Relaxed structures: HfTi2N3

One point defect at a time was put into HfTi2N3: N vacancy (next to 1 Hf and 5 Ti); Hf vacancy; Ti-on-Hf antisite. The perfect cell has 48 atoms. Its lattice was held, and the atoms relaxed.

A neutral N vacancy (next to 1 Hf and 5 Ti) in HfTi2N3 (P4/nmm), 48-atom cell, relaxed in r2SCAN:
{"group": "I4mm", "cell": {"a": 6.157, "c": 26.123}, "sites": [["Hf", "2a", 0, 0, 0.0472], ["Hf", "2a", 0, 0, 0.5459], ["Hf", "4b", 0, 0.5, 0.0481], ["Hf", "8c", 0.2493, 0.2493, 0.9537], ["N", "2a", 0, 0, 0.2898], ["N", "2a", 0, 0, 0.456], ["N", "2a", 0, 0, 0.6298], ["N", "2a", 0, 0, 0.7901], ["N", "2a", 0, 0, 0.9575], ["N", "4b", 0, 0.5, 0.1303], ["N", "4b", 0, 0.5, 0.2895], ["N", "4b", 0, 0.5, 0.4572], ["N", "8c", 0.2489, 0.2489, 0.2095], ["N", "8c", 0.2495, 0.2495, 0.5427], ["N", "8c", 0.2496, 0.2496, 0.3707], ["Ti", "2a", 0, 0, 0.2132], ["Ti", "2a", 0, 0, 0.3675], ["Ti", "2a", 0, 0, 0.7099], ["Ti", "2a", 0, 0, 0.8688], ["Ti", "4b", 0, 0.5, 0.209], ["Ti", "4b", 0, 0.5, 0.3688], ["Ti", "8c", 0.2426, 0.2426, 0.6305], ["Ti", "8c", 0.2497, 0.2497, 0.7901]]}

A neutral N vacancy (next to 1 Hf and 5 Ti) in HfTi2N3 (P4/nmm), 48-atom cell, relaxed in PBEsol:
{"group": "I4mm", "cell": {"a": 6.119, "c": 25.93}, "sites": [["Hf", "2a", 0, 0, 0.0449], ["Hf", "2a", 0, 0, 0.5451], ["Hf", "4b", 0, 0.5, 0.0472], ["Hf", "8c", 0.2495, 0.2495, 0.9543], ["N", "2a", 0, 0, 0.2899], ["N", "2a", 0, 0, 0.4555], ["N", "2a", 0, 0, 0.6298], ["N", "2a", 0, 0, 0.7905], ["N", "2a", 0, 0, 0.9569], ["N", "4b", 0, 0.5, 0.1299], ["N", "4b", 0, 0.5, 0.2898], ["N", "4b", 0, 0.5, 0.4568], ["N", "8c", 0.2487, 0.2487, 0.2093], ["N", "8c", 0.2496, 0.2496, 0.3706], ["N", "8c", 0.2499, 0.2499, 0.0437], ["Ti", "2a", 0, 0, 0.2132], ["Ti", "2a", 0, 0, 0.3682], ["Ti", "2a", 0, 0, 0.7101], ["Ti", "2a", 0, 0, 0.8696], ["Ti", "4b", 0, 0.5, 0.2091], ["Ti", "4b", 0, 0.5, 0.3692], ["Ti", "8c", 0.24, 0.24, 0.6303], ["Ti", "8c", 0.2499, 0.2499, 0.79]]}

A neutral Hf vacancy in HfTi2N3 (P4/nmm), 48-atom cell, relaxed in r2SCAN:
{"group": "I4mm", "cell": {"a": 6.157, "c": 26.123}, "sites": [["Hf", "2a", 0, 0, 0.2005], ["Hf", "4b", 0, 0.5, 0.2033], ["Hf", "8c", 0.2471, 0.2471, 0.7934], ["N", "2a", 0, 0, 0.1206], ["N", "2a", 0, 0, 0.2933], ["N", "2a", 0, 0, 0.4593], ["N", "2a", 0, 0, 0.6197], ["N", "2a", 0, 0, 0.7988], ["N", "2a", 0, 0, 0.9609], ["N", "4b", 0, 0.5, 0.1211], ["N", "4b", 0, 0.5, 0.2923], ["N", "4b", 0, 0.5, 0.4606], ["N", "8c", 0.2442, 0.2442, 0.207], ["N", "8c", 0.2496, 0.2496, 0.3783], ["N", "8c", 0.2498, 0.2498, 0.5409], ["Ti", "2a", 0, 0, 0.0408], ["Ti", "2a", 0, 0, 0.382], ["Ti", "2a", 0, 0, 0.5381], ["Ti", "2a", 0, 0, 0.8821], ["Ti", "4b", 0, 0.5, 0.0419], ["Ti", "4b", 0, 0.5, 0.3806], ["Ti", "8c", 0.2361, 0.2361, 0.621], ["Ti", "8c", 0.2493, 0.2493, 0.9596]]}

A neutral Hf vacancy in HfTi2N3 (P4/nmm), 48-atom cell, relaxed in PBEsol:
{"group": "I4mm", "cell": {"a": 6.119, "c": 25.93}, "sites": [["Hf", "2a", 0, 0, 0.2014], ["Hf", "4b", 0, 0.5, 0.2037], ["Hf", "8c", 0.2472, 0.2472, 0.7932], ["N", "2a", 0, 0, 0.1206], ["N", "2a", 0, 0, 0.2932], ["N", "2a", 0, 0, 0.4593], ["N", "2a", 0, 0, 0.6202], ["N", "2a", 0, 0, 0.7985], ["N", "2a", 0, 0, 0.9608], ["N", "4b", 0, 0.5, 0.1209], ["N", "4b", 0, 0.5, 0.2928], ["N", "4b", 0, 0.5, 0.4604], ["N", "8c", 0.2461, 0.2461, 0.2066], ["N", "8c", 0.2497, 0.2497, 0.5409], ["N", "8c", 0.2498, 0.2498, 0.3784], ["Ti", "2a", 0, 0, 0.0411], ["Ti", "2a", 0, 0, 0.3813], ["Ti", "2a", 0, 0, 0.5386], ["Ti", "2a", 0, 0, 0.8817], ["Ti", "4b", 0, 0.5, 0.0415], ["Ti", "4b", 0, 0.5, 0.3803], ["Ti", "8c", 0.2382, 0.2382, 0.6215], ["Ti", "8c", 0.2494, 0.2494, 0.9596]]}

A neutral Ti-on-Hf antisite in HfTi2N3 (P4/nmm), 48-atom cell, relaxed in r2SCAN:
{"group": "I4mm", "cell": {"a": 6.157, "c": 26.123}, "sites": [["Hf", "2a", 0, 0, 0.2025], ["Hf", "4b", 0, 0.5, 0.2029], ["Hf", "8c", 0.2488, 0.2488, 0.7962], ["N", "2a", 0, 0, 0.1205], ["N", "2a", 0, 0, 0.2924], ["N", "2a", 0, 0, 0.4606], ["N", "2a", 0, 0, 0.6212], ["N", "2a", 0, 0, 0.7927], ["N", "2a", 0, 0, 0.9607], ["N", "4b", 0, 0.5, 0.1206], ["N", "4b", 0, 0.5, 0.2926], ["N", "4b", 0, 0.5, 0.4604], ["N", "8c", 0.2471, 0.2471, 0.7069], ["N", "8c", 0.25, 0.25, 0.5401], ["N", "8c", 0.25, 0.25, 0.8791], ["Ti", "2a", 0, 0, 0.0409], ["Ti", "2a", 0, 0, 0.3812], ["Ti", "2a", 0, 0, 0.5412], ["Ti", "2a", 0, 0, 0.7006], ["Ti", "2a", 0, 0, 0.8817], ["Ti", "4b", 0, 0.5, 0.0411], ["Ti", "4b", 0, 0.5, 0.3812], ["Ti", "8c", 0.2454, 0.2454, 0.62], ["Ti", "8c", 0.2499, 0.2499, 0.9592]]}

A neutral Ti-on-Hf antisite in HfTi2N3 (P4/nmm), 48-atom cell, relaxed in PBEsol:
{"group": "I4mm", "cell": {"a": 6.119, "c": 25.93}, "sites": [["Hf", "2a", 0, 0, 0.2033], ["Hf", "4b", 0, 0.5, 0.2035], ["Hf", "8c", 0.249, 0.249, 0.7956], ["N", "2a", 0, 0, 0.1205], ["N", "2a", 0, 0, 0.2929], ["N", "2a", 0, 0, 0.4604], ["N", "2a", 0, 0, 0.6216], ["N", "2a", 0, 0, 0.7927], ["N", "2a", 0, 0, 0.9604], ["N", "4b", 0, 0.5, 0.1206], ["N", "4b", 0, 0.5, 0.2931], ["N", "4b", 0, 0.5, 0.4602], ["N", "8c", 0.2461, 0.2461, 0.7065], ["N", "8c", 0.2499, 0.2499, 0.5403], ["N", "8c", 0.2499, 0.2499, 0.8792], ["Ti", "2a", 0, 0, 0.0408], ["Ti", "2a", 0, 0, 0.3807], ["Ti", "2a", 0, 0, 0.5411], ["Ti", "2a", 0, 0, 0.7015], ["Ti", "2a", 0, 0, 0.8812], ["Ti", "4b", 0, 0.5, 0.0409], ["Ti", "4b", 0, 0.5, 0.3806], ["Ti", "8c", 0.2461, 0.2461, 0.6203], ["Ti", "8c", 0.2499, 0.2499, 0.9594]]}
